Relaxed structures: TaNb2N3

The amount of S in TaNb2N3 was varied, by putting it in place of one N atom (next to 2 Nb and 4 Ta) in cells of 30 and 12 atoms. In each cell the atoms and the lattice relaxed.

S substituting for N (next to 2 Nb and 4 Ta) in TaNb2N3 (Amm2), 6.67% S, relaxed in PBEsol (VASP):
30
Lattice="-5.7738 2.9595 0 -2.8886 -5.9222 0 2.8869 -1.4797 7.6878" pbc="T T T"
Ta -4.374 -4.366 0.805
Ta -4.331 -1.481 0.848
Ta -1.495 -1.541 0.802
Ta -7.167 -1.422 0.802
Ta -4.288 1.403 0.805
N -2.898 -2.959 1.679
N -5.764 -2.95 1.695
N -5.764 -0.004 1.679
N -2.898 -0.013 1.695
S 0 0 1.725
Nb -4.324 -2.968 3.419
Nb -1.444 -2.961 3.418
Nb -4.339 0.005 3.419
Nb -1.392 -5.918 3.514
Nb -1.497 -0.004 3.514
N -2.889 -4.444 4.297
N -5.76 -1.466 4.272
N -2.903 -1.497 4.272
N 0 -1.478 4.297
N -2.887 1.48 4.3
Nb -4.333 -4.438 5.992
Nb -1.443 -4.429 5.974
Nb -4.331 -1.481 5.956
Nb -1.446 -1.493 5.974
Nb 1.444 -1.484 5.992
N 0 -5.9 6.841
N -2.879 -2.962 6.83
N -0.009 -2.96 6.83
N -2.889 -0.022 6.841
N 0 0 6.826

S substituting for N (next to 2 Nb and 4 Ta) in TaNb2N3 (Amm2), 16.7% S, relaxed in PBEsol (VASP):
12
Lattice="-2.9231 2.9887 -0.0003 2.9231 2.9887 -0.0003 0 -1.4935 -7.8518" pbc="T T T"
Ta -1.462 2.99 -7.1
Ta 1.462 2.99 -7.1
N 0 1.495 -6.196
S 0 4.484 -6.035
Nb -1.406 1.496 -4.253
Nb 1.406 1.496 -4.253
N 0 -0.023 -3.438
N 0 3.013 -3.438
Nb -1.46 2.989 -1.753
Nb 1.46 2.989 -1.753
N 0 1.505 -0.9
N 0 4.471 -0.897
